BaEuSnS4 (P21/c)

The starting structure is that of Ba2SnS4 (P21/c), with the Ba on one of its sites replaced by Eu.

VASP relaxed the atoms and the lattice in PBE+U, with PBE PAW potentials (S, Sn_d, Ba_sv_GW, Eu), a 520 eV cutoff, Gaussian smearing of 0.05 eV, U = 6 eV on Eu f and 3×3×2 k-points along the computed cell's own vectors. The spins are collinear and spin–orbit coupling is left out, so no moment has an orbital part. An atom's moment is the part within a sphere round it, so the atoms' moments needn't add up to the cell's. In a test, a search of spin orders like the one below ended with antiparallel spins for three in four known antiferromagnets, and with parallel ones for seven in eight ferromagnets.

Computing times, on virtual CPUs of a shared server
Method | k-points | Work | Runs | Total CPU time
PBE+U (VASP) | 3×3×2 | 1 cell of 28 atoms, relaxed | 6 | 16 h
A total includes any relaxation, mostly from another method's geometry, and further runs for band edges, spin states, other properties or references, whose cells and meshes can differ.

The PBE+U formation energy is against the pure elements, each relaxed by the same method. It includes the fitted corrections of Wang et al. (2021) that the Materials Project uses: −0.503 eV for each S. In a test on known compounds, such values lay typically 0.05 eV per atom from measured enthalpies, and over 0.18 in one case of ten. It doesn't show whether the crystal is stable against other compounds.

Property | Method and value
Net spin moment of the 28-atom cell | PBE+U gives 28.00 μB
Formation energy | PBE+U gives −1.688 eV/atom
Volume | PBE+U gives 28.24 Å³ per atom

In PBE+U the state given has parallel spins, and a gap at the computed k-points. Its spins started with sizes of 7 μB on Eu. The crystal was first relaxed from a start with parallel spins, and two other patterns of signs were then tried at that geometry. The first state is the one given. The nearest other had antiparallel spins that cancel, and lay within 1 meV per atom of Eu of it, above or below. So small a difference leaves the true order open. The relaxation kept the symmetry of the atoms and their starting spins. Any distortions of under 0.02 Å were then averaged out.

The crystal is monoclinic (P21/c). Its 28-atom cell in fractional coordinates:
a, b, c = 7.976, 9.217, 12.003 Å; α, β, γ = 90°, 116.35°, 90°
S 0.2596 0.9858 0.6035
S 0.7404 0.4858 0.8965
S 0.7404 0.0142 0.3965
S 0.2596 0.5142 0.1035
S 0.7649 0.8749 0.7199
S 0.2351 0.3749 0.7801
S 0.2351 0.1251 0.2801
S 0.7649 0.6251 0.2199
S 0.9228 0.874 0.0493
S 0.0772 0.374 0.4507
S 0.0772 0.126 0.9507
S 0.9228 0.626 0.5493
S 0.3893 0.7999 0.8889
S 0.6107 0.2999 0.6111
S 0.6107 0.2001 0.1111
S 0.3893 0.7001 0.3889
Sn 0.6937 0.812 0.508
Sn 0.3063 0.312 0.992
Sn 0.3063 0.188 0.492
Sn 0.6937 0.688 0.008
Ba 0.3835 0.8955 0.1485
Ba 0.6165 0.3955 0.3515
Ba 0.6165 0.1045 0.8515
Ba 0.3835 0.6045 0.6485
Eu 0.028 0.8702 0.3317
Eu 0.972 0.3702 0.1683
Eu 0.972 0.1298 0.6683
Eu 0.028 0.6298 0.8317

Spin moments in μB, in the same order of atoms:
PBE+U: −0.02 −0.02 −0.02 −0.02 −0.02 −0.02 −0.02 −0.02 −0.01 −0.01 −0.01 −0.01 −0.01 −0.01 −0.01 −0.01 0.00 0.00 0.00 0.00 0.00 0.00 0.00 0.00 6.74 6.74 6.74 6.74